Crystal record: Lu4Ir2AgAuC2 (I4/mmm)

This crystal was built from Y2IrAuC (P4/mmm) by replacing 50% of the Au by Ag in an ordered pattern, then replacing Y by Lu.

Our DFT code relaxed the cell in r2SCAN, with our DFT code's soft PAW datasets, plane waves to 500 eV, Gaussian smearing of 0.1 eV. A copy was also relaxed with PBEsol (VASP), PBEsol+SOC (our DFT code) and the machine-learned potential MACE-MPA-0.

Computing times, on virtual CPUs of a shared Intel Xeon server
Method | k-points | One run
r2SCAN (our DFT code) | 6×6×6 | 2.5 min on 1 CPU
r2SCAN (VASP) | 6×6×6 | not given
PBEsol (VASP) | 6×6×6 | not given
PBEsol+SOC (our DFT code) | 6×6×6 | 2.6 min on 2 CPUs
TPSS (VASP) | 6×6×6 | not given
HSE06 (our DFT code) | 6×6×6 | 3.1 min on 8 CPUs
MACE-MPA-0 | n/a | under 1 s on 1 CPU
One run is the wall time to compute the 10-atom cell from scratch, at fixed geometry with those k-points, plus any analysis of its bands, orbitals and charges, which differs between methods.

The formation energy's elemental references include diamond-cubic C. The density of states is a broadened average over interpolated bands, and can be 20% or more from the value at the Fermi level itself.

Method | Formation energy (eV/atom) | Volume per atom (Å³) | Bulk modulus (GPa) | Density of states at E_F (states/eV per atom)
r2SCAN | −0.725 | 18.04 | n/a | 0.24
PBEsol | −0.602 | 17.69 | n/a | 0.27
PBEsol+SOC | −0.618 | 17.53 | n/a | 0.28
MACE-MPA-0 | −0.662 | 18.24 | 135 | n/a

It has no band gap in r2SCAN. It has none in HSE06 either. VdW-DF2 in the program VASP disagrees on the volume per atom, giving 19.66 Å³.

At 0 K, MACE-MPA-0 finds a vibration that is very soft or unstable.

{"space_group": "I4/mmm (No. 139)", "abc_angstrom": [6.857, 6.857, 7.673], "angles": [90, 90, 90], "sites": [["C", "4d", 0, 0.5, 0.25], ["Lu", "8f", 0.25, 0.25, 0.25], ["Ir", "4c", 0, 0.5, 0], ["Ag", "2a", 0, 0, 0], ["Au", "2b", 0, 0, 0.5]]}